Relaxed structures: Ti3AlC2

The amount of B in Ti3AlC2 was varied, by putting it in place of one C atom in cells of 36 and 12 atoms. In each cell the atoms and the lattice relaxed.

B substituting for C in Ti3AlC2 (P63/mmc), 8.33% B, relaxed in PBE (GPAW):
{"group": "P31m", "cell": {"a": 5.348, "c": 18.723}, "sites": [["Al", "3c", 0, 0.6669, 0.2488], ["Al", "3c", 0, 0.6675, 0.7506], ["B", "1a", 0, 0, 0.4301], ["C", "1a", 0, 0, 0.0687], ["C", "2b", "1/3", "2/3", 0.0687], ["C", "2b", "1/3", "2/3", 0.4313], ["C", "3c", 0, 0.3333, 0.5704], ["C", "3c", 0, 0.3334, 0.9305], ["Ti", "1a", 0, 0, 0.6273], ["Ti", "1a", 0, 0, 0.8732], ["Ti", "2b", "1/3", "2/3", 0.6281], ["Ti", "2b", "1/3", "2/3", 0.8731], ["Ti", "3c", 0, 0.3332, 0.126], ["Ti", "3c", 0, 0.3428, 0.3722], ["Ti", "3c", 0, 0.6621, 0.5012], ["Ti", "3c", 0, 0.6666, 0.9996]]}

B substituting for C in Ti3AlC2 (P63/mmc), 25% B, relaxed in PBE (GPAW):
12
Lattice="3.0958 0 0 -1.5479 2.681 0 0 0 18.8763" pbc="T T T"
C 0 1.787 1.268
Ti 1.548 0.894 2.34
Al 0 0 4.632
Ti 1.548 0.894 6.945
B 0 1.787 8.152
Ti 0 0 9.536
C 1.548 0.894 10.823
Ti 0 1.787 11.903
Al 0 0 14.2
Ti 0 1.787 16.487
C 1.548 0.894 17.559
Ti 0 0 18.852
